Relaxed structures: SiO2

Hydrostatic pressure was applied to SiO2. The atoms and the lattice relaxed at each pressure.

SiO2 (P3221), at 1.5 GPa, relaxed in LDA (VASP):
{"group": "P3_221", "cell": {"a": 4.807, "c": 5.327}, "sites": [["O", "6c", 0.1214, 0.7137, 0.5622], ["Si", "3a", 0, 0.4582, "1/3"]]}

SiO2 (P3221), at 3 GPa, relaxed in LDA (VASP):
{"group": "P3_221", "cell": {"a": 4.748, "c": 5.288}, "sites": [["O", "6c", 0.1114, 0.7069, 0.5671], ["Si", "3a", 0, 0.4537, "1/3"]]}

SiO2 (P3221), at 4.5 GPa, relaxed in LDA (VASP):
{"group": "P3_221", "cell": {"a": 4.697, "c": 5.259}, "sites": [["O", "6c", 0.1034, 0.7019, 0.5705], ["Si", "3a", 0, 0.4501, "1/3"]]}
